Crystal record: AuAsS2 (I-42d)

AuAsS2 was modelled from CuAsS2 (I-42d; itself made from CuAsSe2 by substitution) by replacing Cu by Au.

Method
The geometry is from PBEsol (VASP, 520 eV cutoff) under symmetry constraints. Single-point runs followed with mBJ (VASP). Values from the machine-learned potential PET-MAD-S 1.6 follow a separate relaxation.

Computing times, on virtual CPUs of a shared server
Method | k-points | One run
PBEsol (VASP) | 7×7×7 | 3.7 min on 2 CPUs
mBJ (VASP) | 7×7×7 | 13 min on 4 CPUs
PET-MAD-S 1.6 | n/a | 1.1 s on 1 CPU
One run is the wall time to compute the 8-atom cell from scratch, at fixed geometry with those k-points, plus any analysis of its bands, orbitals and charges, which differs between methods.

A machine-learned potential finds that this structure, once disturbed, distorts and gains at least 189 meV per atom. The formation energy's elemental references include the S8 molecule.

Structure
The crystal is tetragonal (I-42d). Its primitive cell in JSON:
{"lattice_angstrom": [[-2.6345, 2.6345, 6.4476], [2.6345, -2.6345, 6.4476], [2.6345, 2.6345, -6.4476]], "species": ["S", "S", "S", "S", "Au", "Au", "As", "As"], "fractional": [[0.875, 0.3713, 0.9963], [0.1213, 0.125, 0.4963], [0.375, 0.8787, 0.0037], [0.6287, 0.625, 0.5037], [0.25, 0.75, 0.5], [0.5, 0.5, 0.0], [0.75, 0.25, 0.5], [0.0, 0.0, 0.0]]}

Properties
Band gap (eV): PBEsol gives 0.00, mBJ gives 0.15
Formation energy (eV/atom): PBEsol gives 0.178, PET-MAD-S 1.6 gives 0.159
Volume per atom (Å³): PBEsol gives 22.37, PET-MAD-S 1.6 gives 23.42

It has no band gap in PBEsol.

Stability
At 0 K, PET-MAD-S 1.6 finds it unstable, with imaginary vibration at the zone centre (down to 187i cm⁻¹). In PBEsol it is unstable against its elements.